YZrZnCd (I4/mmm)

YZrZnCd was modelled from YZrZn2 (P4/mmm) by replacing 50% of the Zn by Cd in an ordered pattern.

How was it computed?
Structure relaxed by r2SCAN in our DFT code. Relaxed separately: the hybrid HSE06 (our DFT code) and PBEsol (our DFT code).

Computing times, on virtual CPUs of a shared AMD EPYC server
Method | k-points | One run
r2SCAN (our DFT code) | 8×8×8 | 65 s on 1 CPU
r2SCAN (GPAW) | 8×8×8 | not given
PBEsol (our DFT code) | 8×8×8 | 40 s on 1 CPU
r2SCAN (our DFT code, second run) | 8×8×8 | 39 s on 1 CPU
HSE06 (our DFT code) | 7×7×7 | 37 s on 8 CPUs
One run is the wall time to compute the 8-atom cell from scratch, at fixed geometry with those k-points, plus any analysis of its bands, orbitals and charges, which differs between methods.

HSE06 tends to make a metal's bands too wide and its moments too large, so a GGA is often nearer to measurement. The density of states is a broadened average over interpolated bands, and can be 20% or more from the value at the Fermi level itself.

What does the calculation predict?
Property | Method and value
Formation energy (eV/atom) | r2SCAN gives −0.250, HSE06 gives −0.239, PBEsol gives −0.228
Volume per atom (Å³) | r2SCAN gives 22.07, HSE06 gives 22.26, PBEsol gives 21.35
Bulk modulus (GPa) | HSE06 gives 79, PBEsol gives 84
Density of states within 0.4 eV of E_F (states/eV per atom) | r2SCAN gives 0.77, HSE06 gives 0.59, PBEsol gives 0.87
Shear modulus (GPa) | HSE06 gives 35, PBEsol gives 31
Debye temperature from elasticity (K) | HSE06 gives 273, PBEsol gives 253

It has no band gap in r2SCAN, and the states at the Fermi level are mainly Zr d and Y d. It has none in HSE06 either.

What is known of its stability?
At 0 K, r2SCAN finds no imaginary vibration at the zone centre. Its r2SCAN energy of mixing from YZrZn2 and YZrCd2 in the P4/mmm structure is +29 meV/atom.

Where are the atoms?
The crystal is tetragonal (I4/mmm). Its primitive cell in extended XYZ format, in Å:
8
Lattice="-3.5254 3.5254 0 -3.5254 -3.5254 0 3.5254 0 7.1033" pbc="T T T"
Cd -1.763 -1.763 1.9
Cd -1.763 1.763 5.203
Zn -1.763 1.763 1.96
Zn -1.763 -1.763 5.143
Y 0 0 0
Y -3.525 0 0
Zr 0 0 3.552
Zr -3.525 0 3.552